Relaxed structures: SnSi

The amount of Ga in SnSi was varied, by putting it in place of one Si atom in cells of 32, 16 and 8 atoms. In each cell the atoms and the lattice relaxed.

Ga substituting for Si in SnSi (Pmma), 6.25% Ga, relaxed in PBE (VASP) (doubtful):
{"group": "Fmm2", "cell": {"a": 16.63, "b": 17.252, "c": 12.381}, "sites": [["Ga", "4a", 0, 0, 0.0145], ["Si", "4a", 0, 0, 0.5097], ["Si", "8b", 0.25, 0.25, 0.0105], ["Si", "8c", 0, 0.2489, 0.5079], ["Si", "8d", 0.1235, 0, 0.6148], ["Si", "8d", 0.129, 0, 0.1156], ["Si", "8d", 0.2479, 0, 0.5118], ["Si", "16e", 0.125, 0.2499, 0.6136], ["Sn", "8c", 0, 0.124, 0.3872], ["Sn", "8c", 0, 0.1249, 0.8903], ["Sn", "16e", 0.1236, 0.1257, 0.7357], ["Sn", "16e", 0.1269, 0.1249, 0.2358], ["Sn", "16e", 0.2491, 0.1251, 0.8898]]}

Ga substituting for Si in SnSi (Pmma), 12.5% Ga, relaxed in PBE (VASP):
16
Lattice="8.1687 0 0 4.0843 -4.3465 6.2714 -4.0843 -4.3465 -6.2714" pbc="T T T"
Si 0 -4.347 -6.165
Ga 4.084 -4.347 -6.04
Si -1.983 -4.347 -4.829
Si 1.983 -4.347 -4.829
Sn 4.084 -6.526 -1.43
Sn 4.084 -2.167 -1.43
Sn 0 -6.559 -1.296
Sn 0 -2.134 -1.296
Si 4.084 -4.347 0.086
Si 8.169 -4.347 0.109
Si 2.055 -4.347 1.429
Si 6.114 -4.347 1.429
Sn 2.129 -6.535 2.93
Sn 6.04 -6.535 2.93
Sn 2.129 -2.158 2.93
Sn 6.04 -2.158 2.93

Ga substituting for Si in SnSi (Pmma), 25% Ga, relaxed in PBE (VASP):
8
Lattice="4.0377 4.3746 0 4.0377 -4.3746 0 4.0377 0 -6.3636" pbc="T T T"
Si 8.075 0 -6.254
Ga 4.038 0 -6.2
Si 6.113 0 -4.904
Si 10.038 0 -4.904
Sn 6.057 -2.187 -3.423
Sn 6.057 2.187 -3.423
Sn 4.038 -2.184 -1.355
Sn 4.038 2.184 -1.355
